Relaxed structures: GeBi3SbTe7

In GeBi3SbTe7, every Te atom was replaced by S or Se. Each began in the structure of GeBi3SbTe7, and the atoms and the lattice relaxed within its symmetry.

GeBi3SbTe7 (P3m1), relaxed in r2SCAN+rVV10 (our DFT code):
{"group": "P3m1", "cell": {"a": 4.337, "c": 24.325}, "sites": [["Bi", "1b", "1/3", "2/3", 0.5812], ["Bi", "1b", "1/3", "2/3", 0.8472], ["Bi", "1c", "2/3", "1/3", 0.1544], ["Ge", "1a", 0, 0, 0.0008], ["Sb", "1c", "2/3", "1/3", 0.416], ["Te", "1a", 0, 0, 0.2261], ["Te", "1a", 0, 0, 0.4963], ["Te", "1a", 0, 0, 0.7756], ["Te", "1b", "1/3", "2/3", 0.0687], ["Te", "1b", "1/3", "2/3", 0.3474], ["Te", "1c", "2/3", "1/3", 0.6531], ["Te", "1c", "2/3", "1/3", 0.9332]]}

GeBi3SbTe7 (P3m1), relaxed in optB88-vdW (VASP):
{"group": "P3m1", "cell": {"a": 4.4, "c": 24.164}, "sites": [["Bi", "1b", "1/3", "2/3", 0.5823], ["Bi", "1b", "1/3", "2/3", 0.8444], ["Bi", "1c", "2/3", "1/3", 0.1572], ["Ge", "1a", 0, 0, 0.0008], ["Sb", "1c", "2/3", "1/3", 0.4148], ["Te", "1a", 0, 0, 0.2302], ["Te", "1a", 0, 0, 0.4966], ["Te", "1a", 0, 0, 0.7715], ["Te", "1b", "1/3", "2/3", 0.0706], ["Te", "1b", "1/3", "2/3", 0.3449], ["Te", "1c", "2/3", "1/3", 0.6555], ["Te", "1c", "2/3", "1/3", 0.9313]]}

GeBi3SbS7 (P3m1), relaxed in r2SCAN+rVV10 (our DFT code):
{"group": "P3m1", "cell": {"a": 3.957, "c": 21.836}, "sites": [["Bi", "1b", "1/3", "2/3", 0.5828], ["Bi", "1b", "1/3", "2/3", 0.845], ["Bi", "1c", "2/3", "1/3", 0.1563], ["Ge", "1a", 0, 0, 0.0006], ["S", "1a", 0, 0, 0.2234], ["S", "1a", 0, 0, 0.4964], ["S", "1a", 0, 0, 0.778], ["S", "1b", "1/3", "2/3", 0.0691], ["S", "1b", "1/3", "2/3", 0.3511], ["S", "1c", "2/3", "1/3", 0.6502], ["S", "1c", "2/3", "1/3", 0.9324], ["Sb", "1c", "2/3", "1/3", 0.4146]]}

GeBi3SbS7 (P3m1), relaxed in optB88-vdW (VASP):
{"group": "P3m1", "cell": {"a": 4.001, "c": 21.81}, "sites": [["Bi", "1b", "1/3", "2/3", 0.5834], ["Bi", "1b", "1/3", "2/3", 0.843], ["Bi", "1c", "2/3", "1/3", 0.1584], ["Ge", "1a", 0, 0, 0.0007], ["S", "1a", 0, 0, 0.2264], ["S", "1a", 0, 0, 0.4966], ["S", "1a", 0, 0, 0.775], ["S", "1b", "1/3", "2/3", 0.0707], ["S", "1b", "1/3", "2/3", 0.3494], ["S", "1c", "2/3", "1/3", 0.6518], ["S", "1c", "2/3", "1/3", 0.9308], ["Sb", "1c", "2/3", "1/3", 0.4139]]}

GeBi3SbSe7 (P3m1), relaxed in r2SCAN+rVV10 (our DFT code):
{"group": "P3m1", "cell": {"a": 4.089, "c": 22.735}, "sites": [["Bi", "1b", "1/3", "2/3", 0.5825], ["Bi", "1b", "1/3", "2/3", 0.8452], ["Bi", "1c", "2/3", "1/3", 0.1562], ["Ge", "1a", 0, 0, 0.0007], ["Sb", "1c", "2/3", "1/3", 0.4149], ["Se", "1a", 0, 0, 0.2258], ["Se", "1a", 0, 0, 0.4965], ["Se", "1a", 0, 0, 0.7757], ["Se", "1b", "1/3", "2/3", 0.0693], ["Se", "1b", "1/3", "2/3", 0.3485], ["Se", "1c", "2/3", "1/3", 0.6524], ["Se", "1c", "2/3", "1/3", 0.9323]]}

GeBi3SbSe7 (P3m1), relaxed in optB88-vdW (VASP):
{"group": "P3m1", "cell": {"a": 4.145, "c": 22.651}, "sites": [["Bi", "1b", "1/3", "2/3", 0.5834], ["Bi", "1b", "1/3", "2/3", 0.8428], ["Bi", "1c", "2/3", "1/3", 0.1586], ["Ge", "1a", 0, 0, 0.0007], ["Sb", "1c", "2/3", "1/3", 0.4139], ["Se", "1a", 0, 0, 0.2294], ["Se", "1a", 0, 0, 0.4967], ["Se", "1a", 0, 0, 0.7721], ["Se", "1b", "1/3", "2/3", 0.0711], ["Se", "1b", "1/3", "2/3", 0.3462], ["Se", "1c", "2/3", "1/3", 0.6545], ["Se", "1c", "2/3", "1/3", 0.9306]]}
